Relaxed structures: Cs4I3Br

Hydrostatic pressure was applied to Cs4I3Br. The atoms and the lattice relaxed at each pressure.

Cs4I3Br (Im-3m), relaxed in PW91 (GPAW):
{"group": "Im-3m", "cell": {"a": 9.193}, "sites": [["Br", "2a", 0, 0, 0], ["Cs", "8c", 0.25, 0.25, 0.25], ["I", "6b", 0, 0, 0.5]]}

Cs4I3Br (Im-3m), at 1.5 GPa, relaxed in PBE (VASP):
{"group": "Im-3m", "cell": {"a": 8.89}, "sites": [["Br", "2a", 0, 0, 0], ["Cs", "8c", 0.25, 0.25, 0.25], ["I", "6b", 0, 0, 0.5]]}

Cs4I3Br (Im-3m), at 1.5 GPa, relaxed in PW91 (GPAW):
{"group": "Im-3m", "cell": {"a": 8.866}, "sites": [["Br", "2a", 0, 0, 0], ["Cs", "8c", 0.25, 0.25, 0.25], ["I", "6b", 0, 0, 0.5]]}

Cs4I3Br (Im-3m), at 3 GPa, relaxed in PBE (VASP):
{"group": "Im-3m", "cell": {"a": 8.677}, "sites": [["Br", "2a", 0, 0, 0], ["Cs", "8c", 0.25, 0.25, 0.25], ["I", "6b", 0, 0, 0.5]]}

Cs4I3Br (Im-3m), at 3 GPa, relaxed in PW91 (GPAW):
{"group": "Im-3m", "cell": {"a": 8.657}, "sites": [["Br", "2a", 0, 0, 0], ["Cs", "8c", 0.25, 0.25, 0.25], ["I", "6b", 0, 0, 0.5]]}

Cs4I3Br (Im-3m), at 6 GPa, relaxed in PBE (VASP):
{"group": "Im-3m", "cell": {"a": 8.392}, "sites": [["Br", "2a", 0, 0, 0], ["Cs", "8c", 0.25, 0.25, 0.25], ["I", "6b", 0, 0, 0.5]]}

Cs4I3Br (Im-3m), at 6 GPa, relaxed in PW91 (GPAW):
{"group": "Im-3m", "cell": {"a": 8.376}, "sites": [["Br", "2a", 0, 0, 0], ["Cs", "8c", 0.25, 0.25, 0.25], ["I", "6b", 0, 0, 0.5]]}
